GaAl6As6P (R3m)

GaAl6As6P was modelled from GaAl6As6Sb (R3m; itself made from AlAs by substitution) by replacing Sb by P.

How was it computed?
The geometry is from PBE (VASP, 450 eV cutoff) under symmetry constraints. Values from the machine-learned potential MACE-MPA-0 follow a separate relaxation.

Computing times, on virtual CPUs of a shared server
Method | k-points | One run
PBE (VASP) | 8×8×8 | 2.5 min on 16 CPUs
MACE-MPA-0 | n/a | under 1 s on 1 CPU
One run is the wall time to compute the 14-atom cell from scratch, at fixed geometry with those k-points, plus any analysis of its bands, orbitals and charges, which differs between methods.

The formation energy's elemental references include orthorhombic P.

Where are the atoms?
The crystal is trigonal, R3m (No. 160, hexagonal axes), with a = 4.031 Å, c = 69.141 Å. Its sites are Al 3a (0, 0, 0.7136), 3a (0, 0, 0.4282), 3a (0, 0, 0.1429), 3a (0, 0, 0.8575), 3a (0, 0, 0.5722), 3a (0, 0, 0.2869); Ga 3a (0, 0, 0.9987); As 3a (0, 0, 0.6777), 3a (0, 0, 0.3923), 3a (0, 0, 0.1070), 3a (0, 0, 0.8216), 3a (0, 0, 0.5363), 3a (0, 0, 0.2510); P 3a (0, 0, 0.9641). Ga has 3 As at 2.48 and 1 P at 2.40 Å.

What does the calculation predict?
Property | Method and value
Band gap (eV) | PBE gives 1.34
Formation energy (eV/atom) | PBE gives −0.481, MACE-MPA-0 gives −0.481
Volume per atom (Å³) | PBE gives 23.16, MACE-MPA-0 gives 23.02
Bulk modulus (GPa) | MACE-MPA-0 gives 84
Harmonic-mean electron mass (m_e) | PBE gives 0.113
Harmonic-mean hole mass (m_e) | PBE gives 0.22

In PBE the gap is direct; the valence edge is mainly As p; the conduction edge is mainly Ga s and As s.

What is known of its stability?
At 0 K, MACE-MPA-0 finds no imaginary vibration in a supercell of 56 atoms.